Relaxed structures: ScGaN2

Films of ScGaN2 with (010) faces were cut to different thicknesses. Each has the bulk's composition, and bare surfaces. Indices refer to the conventional cell of the ordered crystal (Cm). The in-plane lattice was held at the bulk's, and all atoms relaxed.

ScGaN2 (Cm), relaxed in HSE06:
{"group": "Cm", "cell": {"a": 11.389, "b": 3.384, "c": 6.069, "beta": 121.47}, "sites": [["Ga", "2a", 0.0003, 0.5, 0.8499], ["Ga", "2a", 0.2522, 0.5, 0.4251], ["N", "2a", 0.1932, 0, 0.5052], ["N", "2a", 0.209, 0.5, 0.0667], ["N", "2a", 0.4351, 0, 0.0799], ["N", "2a", 0.463, 0.5, 0.6447], ["Sc", "2a", 0.221, 0, 0.8806], ["Sc", "2a", 0.4762, 0.5, 0.298]]}

The (010) surface of ScGaN2 (Cm), 5.1 Å film, relaxed in HSE06:
24
Lattice="9.7193 0.0087 0 -0.0799 6.0715 0 0 0 16.3743" pbc="T T F"
Sc 6.901 5.223 6.434
N 2.047 0.851 6.477
Sc 4.609 1.114 6.495
N 8.911 5.161 6.456
N 6.571 1.108 6.597
N 4.456 5.063 6.597
Ga 0.157 0.636 6.709
Ga 2.586 5.176 6.795
Ga 7.237 1.931 8.187
N 9.362 1.869 8.187
Sc 2.103 2.118 8.187
N 4.168 2.204 8.187
N 6.891 3.942 8.187
Ga 4.92 3.971 8.187
Sc 9.221 4.064 8.187
N 1.728 4.201 8.187
Ga 2.586 5.176 9.579
Ga 0.157 0.636 9.665
N 6.571 1.108 9.778
N 4.456 5.063 9.778
N 2.047 0.851 9.897
Sc 4.609 1.114 9.88
Sc 6.901 5.223 9.94
N 8.911 5.161 9.918

The (010) surface of ScGaN2 (Cm), 5.1 Å film, relaxed in PBEsol:
24
Lattice="9.6128 0 0 -0.0844 6.0862 0 0 0 16.3743" pbc="T T F"
Sc 6.799 5.23 6.432
N 2.047 0.862 6.475
Sc 4.531 1.118 6.49
N 8.815 5.155 6.453
N 6.501 1.102 6.598
N 4.424 5.075 6.594
Ga 0.152 0.634 6.716
Ga 2.55 5.183 6.796
Ga 7.161 1.925 8.187
N 9.263 1.875 8.187
Sc 2.061 2.124 8.187
N 4.124 2.203 8.187
N 6.828 3.949 8.187
Ga 4.866 3.971 8.187
Sc 9.101 4.067 8.187
N 1.7 4.203 8.187
Ga 2.55 5.183 9.578
Ga 0.152 0.634 9.658
N 6.501 1.102 9.776
N 4.424 5.075 9.78
N 2.047 0.862 9.899
Sc 4.531 1.118 9.885
Sc 6.799 5.23 9.943
N 8.815 5.155 9.921

The (010) surface of ScGaN2 (Cm), 5.1 Å film, relaxed in r2SCAN:
24
Lattice="9.7341 0.0051 0 -0.0823 6.0773 0 0 0 16.3743" pbc="T T F"
Sc 6.905 5.221 6.425
N 2.052 0.85 6.477
Sc 4.609 1.121 6.484
N 8.923 5.164 6.454
N 6.58 1.106 6.602
N 4.463 5.066 6.599
Ga 0.162 0.634 6.71
Ga 2.59 5.178 6.794
Ga 7.256 1.928 8.187
N 9.371 1.864 8.187
Sc 2.103 2.123 8.187
N 4.173 2.206 8.187
N 6.9 3.943 8.187
Ga 4.93 3.971 8.187
Sc 9.232 4.063 8.187
N 1.724 4.208 8.187
Ga 2.59 5.178 9.58
Ga 0.162 0.634 9.664
N 6.58 1.106 9.772
N 4.463 5.066 9.775
N 2.052 0.85 9.898
Sc 4.609 1.121 9.89
Sc 6.905 5.221 9.949
N 8.923 5.164 9.92

The (010) surface of ScGaN2 (Cm), 6.7 Å film, relaxed in HSE06:
32
Lattice="9.7193 0.0087 0 -0.0799 6.0715 0 0 0 18.0614" pbc="T T F"
Sc 6.884 5.208 6.421
N 8.905 5.176 6.413
N 2.073 0.851 6.472
Sc 4.578 1.106 6.509
N 6.563 1.086 6.568
Ga 0.177 0.644 6.682
N 4.459 5.092 6.741
Ga 2.59 5.209 6.962
N 9.35 1.886 8.089
Ga 7.267 1.95 8.08
Sc 9.299 4.085 8.091
Sc 2.122 2.123 8.164
N 4.181 2.175 8.193
Ga 4.895 3.935 8.245
N 6.896 3.922 8.168
N 1.737 4.196 8.261
Ga 0.075 0.895 9.817
N 6.637 1.165 9.8
N 2.076 0.882 9.894
Sc 6.941 5.163 9.897
N 9 5.215 9.868
Sc 4.479 1.045 9.97
N 4.45 4.918 9.972
Ga 2.368 4.982 9.981
Ga 7.49 2.178 11.099
N 9.359 2.06 11.32
Ga 4.996 3.684 11.38
N 1.663 4.118 11.493
N 4.085 2.136 11.648
Sc 2.064 2.168 11.64
N 6.893 3.891 11.59
Sc 9.398 4.146 11.552

The (010) surface of ScGaN2 (Cm), 6.7 Å film, relaxed in PBEsol:
32
Lattice="9.6128 0 0 -0.0844 6.0862 0 0 0 18.0614" pbc="T T F"
Sc 6.78 5.214 6.42
N 8.806 5.167 6.414
N 2.073 0.862 6.468
Sc 4.504 1.112 6.505
N 6.496 1.08 6.565
Ga 0.173 0.638 6.687
N 4.427 5.107 6.746
Ga 2.555 5.221 6.971
Ga 7.19 1.942 8.081
N 9.259 1.886 8.091
Sc 9.171 4.086 8.096
Sc 2.077 2.13 8.167
N 4.135 2.177 8.191
Ga 4.841 3.935 8.249
N 6.837 3.927 8.174
N 1.71 4.204 8.273
Ga 0.077 0.892 9.812
N 6.558 1.161 9.789
N 2.073 0.883 9.887
Sc 6.841 5.174 9.895
N 8.899 5.22 9.87
Sc 4.406 1.042 9.965
N 4.41 4.93 9.97
Ga 2.342 4.985 9.981
Ga 7.403 2.178 11.091
N 9.276 2.064 11.316
Ga 4.937 3.681 11.374
N 1.648 4.123 11.496
N 4.042 2.124 11.647
Sc 2.016 2.171 11.641
N 6.837 3.906 11.594
Sc 9.268 4.155 11.557

The (010) surface of ScGaN2 (Cm), 6.7 Å film, relaxed in r2SCAN:
32
Lattice="9.7341 0.0051 0 -0.0823 6.0773 0 0 0 18.0614" pbc="T T F"
Sc 6.889 5.206 6.41
N 8.918 5.179 6.411
N 2.077 0.85 6.471
Sc 4.579 1.111 6.5
N 6.573 1.083 6.575
Ga 0.18 0.644 6.683
N 4.463 5.096 6.745
Ga 2.592 5.211 6.961
Ga 7.286 1.949 8.081
N 9.363 1.881 8.092
Sc 9.31 4.086 8.091
Sc 2.121 2.126 8.165
N 4.185 2.179 8.192
Ga 4.906 3.935 8.243
N 6.905 3.921 8.165
N 1.735 4.205 8.266
Ga 0.08 0.894 9.818
N 6.644 1.169 9.795
N 2.079 0.88 9.896
Sc 6.947 5.168 9.896
N 9.011 5.22 9.87
Sc 4.484 1.045 9.97
N 4.454 4.918 9.97
Ga 2.378 4.985 9.981
Ga 7.5 2.175 11.1
N 9.371 2.06 11.317
Ga 5.006 3.685 11.378
N 1.665 4.119 11.486
N 6.903 3.891 11.59
Sc 9.405 4.152 11.561
N 4.092 2.138 11.651
Sc 2.063 2.165 11.651

The (010) surface of ScGaN2 (Cm), 8.4 Å film, relaxed in HSE06:
40
Lattice="9.7193 0.0087 0 -0.0799 6.0715 0 0 0 19.7485" pbc="T T F"
Sc 6.894 5.204 6.415
N 8.911 5.175 6.408
N 2.039 0.849 6.466
Sc 4.612 1.112 6.48
N 6.58 1.073 6.647
Ga 0.151 0.647 6.726
N 4.451 5.091 6.671
Ga 2.586 5.207 6.909
Sc 2.114 2.104 8.147
N 6.895 3.93 8.142
Sc 9.294 4.082 8.091
N 9.35 1.891 8.168
Ga 7.268 1.961 8.174
N 4.183 2.185 8.156
Ga 4.894 3.956 8.21
N 1.741 4.183 8.225
Ga 0.006 0.876 9.874
N 2.042 0.879 9.874
Sc 4.602 1.085 9.874
N 6.708 1.186 9.874
Ga 2.371 5.016 9.874
N 4.437 4.951 9.874
Sc 6.966 5.15 9.874
N 9.022 5.166 9.874
Ga 4.894 3.956 11.539
N 1.741 4.183 11.523
N 9.35 1.891 11.581
Ga 7.268 1.961 11.574
Sc 2.114 2.104 11.602
N 4.183 2.185 11.593
N 6.895 3.93 11.607
Sc 9.294 4.082 11.658
Ga 2.586 5.207 12.84
Ga 0.151 0.647 13.023
N 6.58 1.073 13.101
N 4.451 5.091 13.077
N 2.039 0.849 13.282
Sc 4.612 1.112 13.268
Sc 6.894 5.204 13.334
N 8.911 5.175 13.341

The (010) surface of ScGaN2 (Cm), 8.4 Å film, relaxed in PBEsol:
40
Lattice="9.6128 0 0 -0.0844 6.0862 0 0 0 19.7485" pbc="T T F"
Sc 6.79 5.21 6.415
N 8.814 5.168 6.406
N 2.041 0.86 6.464
Sc 4.536 1.117 6.477
Ga 0.147 0.642 6.735
N 6.51 1.065 6.655
N 4.419 5.103 6.675
Ga 2.55 5.216 6.915
N 6.837 3.937 8.148
Sc 9.167 4.084 8.095
N 9.26 1.893 8.173
Ga 7.188 1.956 8.181
Sc 2.07 2.11 8.151
N 4.137 2.186 8.157
Ga 4.842 3.956 8.214
N 1.714 4.188 8.233
Ga 0.007 0.877 9.874
N 2.048 0.88 9.874
Sc 4.52 1.08 9.874
N 6.627 1.187 9.874
Ga 2.344 5.019 9.874
N 4.401 4.959 9.874
Sc 6.866 5.167 9.874
N 8.922 5.174 9.874
Ga 4.842 3.956 11.534
N 1.714 4.188 11.515
N 9.26 1.893 11.576
Ga 7.188 1.956 11.567
Sc 2.07 2.11 11.598
N 4.137 2.186 11.591
N 6.837 3.937 11.601
Sc 9.167 4.084 11.653
Ga 2.55 5.216 12.833
Ga 0.147 0.642 13.014
N 6.51 1.065 13.094
N 4.419 5.103 13.074
N 2.041 0.86 13.285
Sc 4.536 1.117 13.271
Sc 6.79 5.21 13.334
N 8.814 5.168 13.343

The (010) surface of ScGaN2 (Cm), 8.4 Å film, relaxed in r2SCAN:
40
Lattice="9.7341 0.0051 0 -0.0823 6.0773 0 0 0 19.7485" pbc="T T F"
Sc 6.899 5.201 6.405
N 8.924 5.178 6.404
N 2.043 0.847 6.464
Sc 4.613 1.118 6.47
Ga 0.153 0.646 6.728
N 6.588 1.068 6.658
N 4.455 5.095 6.675
Ga 2.587 5.209 6.909
Sc 2.114 2.108 8.145
N 6.904 3.929 8.14
Sc 9.304 4.082 8.091
N 9.362 1.886 8.171
Ga 7.285 1.959 8.178
N 4.187 2.189 8.153
Ga 4.905 3.957 8.21
N 1.739 4.191 8.23
Ga 0.014 0.874 9.874
N 2.048 0.877 9.874
Sc 4.605 1.086 9.874
N 6.714 1.191 9.874
Ga 2.383 5.02 9.874
N 4.443 4.951 9.874
Sc 6.971 5.156 9.874
N 9.032 5.171 9.874
Ga 4.905 3.957 11.539
N 1.739 4.191 11.518
N 9.362 1.886 11.578
Ga 7.285 1.959 11.571
Sc 2.114 2.108 11.603
N 4.187 2.189 11.595
N 6.904 3.929 11.608
Sc 9.304 4.082 11.658
Ga 2.587 5.209 12.84
Ga 0.153 0.646 13.021
N 6.588 1.068 13.091
N 4.455 5.095 13.073
N 2.043 0.847 13.284
Sc 4.613 1.118 13.278
Sc 6.899 5.201 13.344
N 8.924 5.178 13.344
